Relaxed structures: MgZnS2

In MgZnS2, one S atom in 16 (site 2 of 2) was replaced by O, Se or I. All runs used one cell of 32 atoms, in which the atoms and the lattice relaxed.

MgZnS2 (Pna21), relaxed in PBEsol:
{"group": "Pna2_1", "cell": {"a": 6.746, "b": 7.816, "c": 6.332}, "sites": [["Mg", "4a", 0.0874, 0.1233, 0.9995], ["S", "4a", 0.0729, 0.6174, 0.3692], ["S", "4a", 0.0918, 0.1332, 0.3867], ["Zn", "4a", 0.0801, 0.6258, 0.002]]}

MgZnS2 (Pna21), relaxed in revPBE0:
{"group": "Pna2_1", "cell": {"a": 6.842, "b": 7.912, "c": 6.411}, "sites": [["Mg", "4a", 0.0867, 0.1238, 0.9997], ["S", "4a", 0.0755, 0.6191, 0.3713], ["S", "4a", 0.0901, 0.1312, 0.3849], ["Zn", "4a", 0.0804, 0.6256, 0.0016]]}

O substituting for S (site 2 of 2) in MgZnS2 (Pna21), 1 in 16, relaxed in PBEsol:
32
Lattice="-6.6314 0.0088 -6.2589 6.6585 0.0251 -6.2878 0.0042 -7.7127 -6.2525" pbc="T T T"
O 0.619 -6.691 -16.418
Zn -0.346 -4.998 -15.763
S 2.785 -6.794 -13.44
S -0.417 -4.777 -13.435
S -3.85 -6.779 -13.274
Mg -2.681 -4.788 -12.559
Mg 3.897 -4.813 -12.578
Mg 0.582 -6.756 -12.468
Zn 0.556 -2.875 -12.523
Mg -6.025 -6.7 -12.15
S 0.463 -2.904 -10.202
S -2.73 -0.83 -10.216
S 0.583 -6.691 -10.062
S -2.774 -4.904 -10.118
S 4.019 -4.943 -10.135
Zn -4.092 -6.733 -9.472
Mg 2.777 -2.945 -9.452
Mg -0.364 -0.645 -9.534
Mg -3.846 -2.838 -9.425
Zn 2.775 -6.738 -9.334
Zn -0.567 -4.814 -9.329
S -0.58 -0.982 -7.08
S -0.455 -4.795 -7.013
S -3.911 -2.821 -6.985
S 2.746 -2.813 -7.009
S 6.095 -0.932 -6.895
Zn 0.54 -2.844 -6.28
Zn -2.752 -0.948 -6.274
Zn 3.858 -0.923 -6.278
S 0.483 -2.985 -3.955
S -2.9 -0.889 -3.956
Mg -0.621 -0.965 -3.056

O substituting for S (site 2 of 2) in MgZnS2 (Pna21), 1 in 16, relaxed in r2SCAN:
32
Lattice="-6.665 0.0072 -6.2872 6.6873 0.0212 -6.311 0.0031 -7.7396 -6.2816" pbc="T T T"
O 0.61 -6.729 -16.496
Zn -0.357 -5.023 -15.83
S 2.788 -6.813 -13.491
S -0.437 -4.804 -13.485
S -3.88 -6.8 -13.324
Mg -2.704 -4.811 -12.609
Mg 3.911 -4.836 -12.627
Zn 0.556 -2.89 -12.579
Mg 0.58 -6.778 -12.527
Mg -6.064 -6.734 -12.206
S -2.743 -0.842 -10.254
S 4.027 -4.952 -10.183
S -2.791 -4.914 -10.167
S 0.478 -2.909 -10.242
S 0.582 -6.721 -10.117
Mg -0.372 -0.654 -9.574
Zn -4.117 -6.758 -9.517
Mg 2.791 -2.952 -9.485
Mg -3.865 -2.85 -9.464
Zn 2.784 -6.763 -9.372
Zn -0.568 -4.831 -9.369
S -0.579 -0.978 -7.112
S -0.468 -4.82 -7.036
S -3.925 -2.841 -7.023
S 2.761 -2.834 -7.042
S 6.121 -0.937 -6.934
Zn 0.541 -2.858 -6.307
Zn -2.767 -0.954 -6.302
Zn 3.874 -0.93 -6.303
S 0.495 -2.99 -3.966
S -2.903 -0.897 -3.968
Mg -0.619 -0.968 -3.074

O substituting for S (site 2 of 2) in MgZnS2 (Pna21), 1 in 16, relaxed in revPBE0:
32
Lattice="-6.7348 0.0067 -6.3344 6.7539 0.018 -6.3547 0.003 -7.8102 -6.3292" pbc="T T T"
O 0.608 -6.8 -16.622
Zn -0.371 -5.07 -15.948
S 2.807 -6.872 -13.581
S -0.455 -4.858 -13.574
S -3.929 -6.859 -13.414
Mg -2.74 -4.86 -12.702
Mg 3.947 -4.884 -12.719
Zn 0.561 -2.92 -12.673
Mg 0.582 -6.84 -12.621
Mg -6.133 -6.8 -12.3
S 4.058 -4.99 -10.259
S 0.494 -2.928 -10.311
S -2.769 -0.857 -10.323
S 0.583 -6.789 -10.196
S -2.824 -4.952 -10.245
Zn -4.159 -6.824 -9.591
Mg 2.82 -2.975 -9.554
Mg -0.38 -0.664 -9.647
Mg -3.905 -2.879 -9.535
Zn 2.81 -6.828 -9.444
Zn -0.574 -4.874 -9.441
S -0.58 -0.98 -7.166
S -0.482 -4.871 -7.08
S -3.961 -2.875 -7.079
S 2.792 -2.87 -7.095
S 6.184 -0.946 -6.988
Zn 0.546 -2.888 -6.355
Zn -2.795 -0.964 -6.352
Zn 3.913 -0.942 -6.35
S 0.509 -3.012 -3.987
S -2.922 -0.912 -3.99
Mg -0.621 -0.978 -3.099

Se substituting for S (site 2 of 2) in MgZnS2 (Pna21), 1 in 16, relaxed in PBEsol:
32
Lattice="-6.7755 -0.0015 -6.3513 6.7697 -0.0058 -6.3451 -0.0004 -7.8424 -6.3527" pbc="T T T"
Se 0.613 -6.81 -16.601
Zn -0.599 -4.852 -15.826
S -3.868 -6.929 -13.551
S 2.909 -6.925 -13.503
S -0.511 -4.836 -13.505
Mg 0.593 -6.877 -12.722
Mg -2.811 -4.895 -12.695
Mg 3.984 -4.885 -12.69
Zn 0.537 -2.932 -12.685
S 0.498 -3.007 -10.359
S -2.918 -0.942 -10.354
S 0.63 -6.797 -10.256
S -2.747 -4.959 -10.241
S 3.981 -4.947 -10.237
Zn -3.852 -6.858 -9.481
Zn 2.852 -6.859 -9.527
Zn -0.529 -4.908 -9.53
Mg -3.994 -2.973 -9.52
Mg 2.781 -2.94 -9.513
Mg -0.648 -1.043 -9.488
S -0.5 -4.832 -7.201
S -4.013 -2.879 -7.066
S 2.758 -2.88 -7.059
S 6.137 -1.067 -7.094
S -0.629 -1.056 -7.04
Mg 0.588 -6.886 -6.459
Zn 0.542 -2.945 -6.331
Zn -2.854 -0.991 -6.332
Zn 3.933 -1 -6.328
S 0.495 -2.994 -4.005
S -2.876 -0.927 -4.004
Mg -0.581 -0.965 -3.202

Se substituting for S (site 2 of 2) in MgZnS2 (Pna21), 1 in 16, relaxed in r2SCAN:
32
Lattice="-6.8029 -0.0013 -6.3819 6.798 -0.0051 -6.3766 -0.0002 -7.8669 -6.3832" pbc="T T T"
Se 0.612 -6.838 -16.688
Zn -0.598 -4.867 -15.905
S -3.893 -6.942 -13.611
S 2.912 -6.939 -13.564
S -0.52 -4.858 -13.567
Mg 0.593 -6.896 -12.779
Mg -2.822 -4.911 -12.756
Mg 3.998 -4.902 -12.751
Zn 0.541 -2.942 -12.746
S 0.508 -3.01 -10.403
S -2.919 -0.951 -10.398
S 0.627 -6.827 -10.311
S -2.764 -4.966 -10.299
S 3.995 -4.955 -10.295
Zn 2.863 -6.88 -9.573
Zn -0.533 -4.924 -9.575
Mg -4.006 -2.978 -9.565
Mg 2.796 -2.948 -9.56
Zn -3.871 -6.88 -9.528
Mg -0.644 -1.046 -9.535
S -0.511 -4.854 -7.23
S -4.024 -2.896 -7.108
S 2.775 -2.897 -7.103
S -0.626 -1.051 -7.085
S 6.169 -1.06 -7.135
Mg 0.589 -6.903 -6.484
Zn 0.545 -2.954 -6.361
Zn -2.864 -0.992 -6.362
Zn 3.949 -1.001 -6.36
S 0.506 -2.996 -4.018
S -2.879 -0.936 -4.018
Mg -0.582 -0.971 -3.212

Se substituting for S (site 2 of 2) in MgZnS2 (Pna21), 1 in 16, relaxed in revPBE0:
32
Lattice="-6.8696 -0.0012 -6.4299 6.8653 -0.0047 -6.4254 -0.0001 -7.9391 -6.4313" pbc="T T T"
Se 0.613 -6.906 -16.817
Zn -0.604 -4.912 -16.028
S -3.939 -6.998 -13.706
S 2.932 -6.996 -13.66
S -0.532 -4.909 -13.662
Mg 0.597 -6.957 -12.876
Mg -2.851 -4.957 -12.853
Mg 4.035 -4.949 -12.85
Zn 0.548 -2.97 -12.845
S 0.521 -3.032 -10.474
S -2.939 -0.966 -10.469
S 0.626 -6.898 -10.393
S -2.798 -5.004 -10.381
S 4.029 -4.993 -10.378
Zn -3.912 -6.943 -9.603
Zn 2.89 -6.944 -9.647
Zn -0.541 -4.968 -9.65
Mg -4.043 -3.003 -9.638
Mg 2.826 -2.974 -9.634
Mg -0.647 -1.058 -9.608
S -0.524 -4.905 -7.277
S -4.057 -2.93 -7.165
S 2.809 -2.931 -7.161
S 6.238 -1.061 -7.192
S -0.626 -1.053 -7.143
Mg 0.593 -6.963 -6.535
Zn 0.552 -2.982 -6.412
Zn -2.89 -1 -6.413
Zn 3.99 -1.009 -6.411
S 0.519 -3.016 -4.041
S -2.9 -0.952 -4.04
Mg -0.586 -0.982 -3.237

I substituting for S (site 2 of 2) in MgZnS2 (Pna21), 1 in 16, relaxed in PBEsol:
32
Lattice="-6.8509 -0.0055 -6.4297 6.8386 -0.0143 -6.4167 -0.001 -7.9254 -6.4354" pbc="T T T"
I 0.609 -6.896 -16.89
S -3.878 -7 -13.728
S 2.936 -7.013 -13.634
S -0.509 -4.914 -13.634
Mg -2.841 -4.942 -12.853
Mg 0.61 -6.954 -12.788
Mg 4 -4.934 -12.841
Zn 0.554 -2.982 -12.832
S 0.517 -3.059 -10.487
S -2.97 -0.967 -10.484
S -2.773 -4.979 -10.382
S 3.979 -4.997 -10.373
S 0.61 -6.884 -10.287
Zn 2.897 -6.944 -9.643
Zn -0.549 -4.941 -9.646
Mg -4.047 -2.999 -9.618
Mg 2.794 -2.983 -9.599
Zn -3.572 -6.955 -9.5
Zn 6.072 -4.658 -9.477
Mg -0.777 -1.265 -9.508
S -0.542 -4.836 -7.3
S -4.059 -2.907 -7.16
S 6.183 -1.136 -7.196
S 2.788 -2.92 -7.141
S -0.622 -1.046 -7.092
Mg 0.573 -6.966 -6.967
Zn 0.557 -2.966 -6.417
Zn -2.885 -1.013 -6.427
Zn 3.972 -1.033 -6.396
S 0.52 -3.024 -4.068
S -2.902 -0.983 -4.08
Mg -0.608 -1.022 -3.248
